Relaxed structures: Nb2Fe3Co

In Nb2Fe3Co, every Nb atom was replaced by V, Zr, Mo or Ta. Each began in the structure of Nb2Fe3Co, and the atoms and the lattice relaxed within its symmetry.

Zr2Fe3Co (P63/mmc), held on the lattice of Nb2Fe3Co, spin-polarized, relaxed in PBEsol (VASP):
{"group": "P6_3/mmc", "cell": {"a": 4.683, "c": 7.811}, "sites": [["Co", "2a", 0, 0, 0], ["Fe", "6h", 0.1692, 0.3383, 0.75], ["Zr", "4f", "1/3", "2/3", 0.0668]]}
